Relaxed structures: Ti5Nb

Films of Ti5Nb with (010) faces were cut to different thicknesses. Each has the bulk's composition, and bare surfaces. Indices refer to the conventional cell of the ordered crystal (Amm2). The in-plane lattice was held at the bulk's, and all atoms relaxed.

The (010) surface of Ti5Nb (Amm2), 4.9 Å film, relaxed in r2SCAN:
18
Lattice="4.4394 0 0 0 14.4835 0 0 0 16.2717" pbc="T T F"
Ti 0 2.115 6.601
Ti 2.22 4.62 6.632
Ti 2.22 9.38 6.632
Ti 0 11.885 6.601
Ti 0 7 6.675
Nb 2.22 14.242 6.757
Ti 2.22 2.341 8.136
Ti 0 4.403 8.136
Nb 2.22 7 8.136
Ti 0 9.597 8.136
Ti 2.22 11.659 8.136
Ti 0 14.242 8.136
Nb 2.22 14.242 9.514
Ti 2.22 4.62 9.639
Ti 0 7 9.596
Ti 2.22 9.38 9.639
Ti 0 2.115 9.671
Ti 0 11.885 9.671

The (010) surface of Ti5Nb (Amm2), 4.9 Å film, relaxed in PBEsol:
18
Lattice="4.3641 0 0 0 14.1222 0 0 0 16.2717" pbc="T T F"
Ti 0 2.081 6.599
Ti 2.182 4.478 6.632
Ti 2.182 9.173 6.633
Ti 0 11.57 6.6
Ti 0 6.825 6.657
Nb 2.182 13.887 6.728
Ti 2.182 2.199 8.136
Ti 0 4.369 8.136
Nb 2.182 6.825 8.136
Ti 0 9.281 8.136
Ti 2.182 11.453 8.136
Ti 0 13.887 8.136
Nb 2.182 13.887 9.543
Ti 2.182 4.478 9.639
Ti 0 6.825 9.614
Ti 2.182 9.173 9.639
Ti 0 2.081 9.673
Ti 0 11.57 9.672

The (010) surface of Ti5Nb (Amm2), 6.5 Å film, relaxed in r2SCAN:
24
Lattice="4.4394 0 0 0 14.4835 0 0 0 17.9076" pbc="T T F"
Ti 0 2.065 6.579
Ti 2.22 4.56 6.575
Ti 0 7.003 6.621
Ti 2.22 9.434 6.58
Ti 0 11.937 6.577
Nb 2.22 14.242 6.817
Ti 0 4.411 8.071
Nb 2.22 6.996 8.096
Ti 0 9.595 8.074
Ti 2.22 2.258 8.161
Ti 2.22 11.74 8.159
Ti 0 14.242 8.261
Ti 0 7 9.646
Ti 2.22 4.498 9.749
Ti 2.22 9.5 9.746
Ti 0 2.353 9.833
Ti 0 11.653 9.837
Nb 2.22 14.238 9.811
Nb 2.22 7 11.09
Ti 2.22 2.192 11.327
Ti 0 4.696 11.331
Ti 0 9.307 11.328
Ti 2.22 11.802 11.332
Ti 0 14.245 11.287

The (010) surface of Ti5Nb (Amm2), 6.5 Å film, relaxed in PBEsol:
24
Lattice="4.3641 0 0 0 14.1222 0 0 0 17.9076" pbc="T T F"
Ti 0 1.98 6.605
Ti 2.182 4.42 6.569
Ti 0 6.827 6.591
Ti 2.182 9.229 6.57
Ti 0 11.672 6.604
Nb 2.182 13.887 6.784
Nb 2.182 6.824 8.038
Ti 0 4.315 8.068
Ti 0 9.338 8.069
Ti 2.182 2.162 8.186
Ti 2.182 11.488 8.185
Ti 0 13.887 8.3
Ti 0 6.826 9.608
Ti 2.182 4.427 9.722
Ti 2.182 9.223 9.721
Ti 0 2.277 9.838
Ti 0 11.376 9.839
Nb 2.182 13.885 9.869
Nb 2.182 6.826 11.124
Ti 2.182 2.168 11.337
Ti 0 4.611 11.303
Ti 0 9.041 11.303
Ti 2.182 11.481 11.339
Ti 0 13.888 11.317

The (010) surface of Ti5Nb (Amm2), 8.2 Å film, relaxed in r2SCAN:
30
Lattice="4.4394 0 0 0 14.4835 0 0 0 19.5434" pbc="T T F"
Ti 0 2.205 6.588
Ti 2.22 4.6 6.639
Ti 2.22 9.401 6.64
Ti 0 11.795 6.589
Ti 0 7.001 6.767
Nb 2.22 14.241 6.881
Ti 0 14.242 7.949
Nb 2.22 7 7.991
Ti 2.22 2.376 8.215
Ti 2.22 11.626 8.216
Ti 0 4.358 8.26
Ti 0 9.64 8.259
Ti 0 1.866 9.772
Ti 2.22 4.867 9.772
Ti 0 6.999 9.772
Ti 2.22 9.136 9.772
Ti 0 12.13 9.772
Nb 2.22 14.244 9.772
Ti 2.22 2.376 11.328
Ti 0 4.358 11.284
Ti 0 9.64 11.284
Ti 2.22 11.626 11.327
Nb 2.22 7 11.553
Ti 0 14.242 11.595
Nb 2.22 14.241 12.663
Ti 0 7.001 12.777
Ti 2.22 4.6 12.904
Ti 2.22 9.401 12.903
Ti 0 2.205 12.956
Ti 0 11.795 12.954

The (010) surface of Ti5Nb (Amm2), 8.2 Å film, relaxed in PBEsol:
30
Lattice="4.3641 0 0 0 14.1222 0 0 0 19.5434" pbc="T T F"
Ti 0 2.11 6.579
Ti 2.182 4.474 6.631
Ti 2.182 9.177 6.631
Ti 0 11.541 6.58
Ti 0 6.826 6.726
Nb 2.182 13.886 6.739
Nb 2.182 6.825 8.027
Ti 0 13.887 8.061
Ti 2.182 2.21 8.168
Ti 0 4.291 8.239
Ti 0 9.361 8.239
Ti 2.182 11.441 8.169
Ti 0 1.939 9.772
Ti 2.182 4.651 9.772
Ti 0 6.826 9.772
Ti 2.182 8.998 9.772
Ti 0 11.713 9.772
Nb 2.182 13.887 9.772
Ti 0 4.291 11.304
Ti 0 9.361 11.304
Ti 2.182 2.21 11.375
Ti 2.182 11.441 11.374
Nb 2.182 6.825 11.517
Ti 0 13.887 11.482
Ti 0 6.826 12.818
Nb 2.182 13.886 12.805
Ti 2.182 4.474 12.913
Ti 2.182 9.177 12.912
Ti 0 2.11 12.965
Ti 0 11.541 12.964
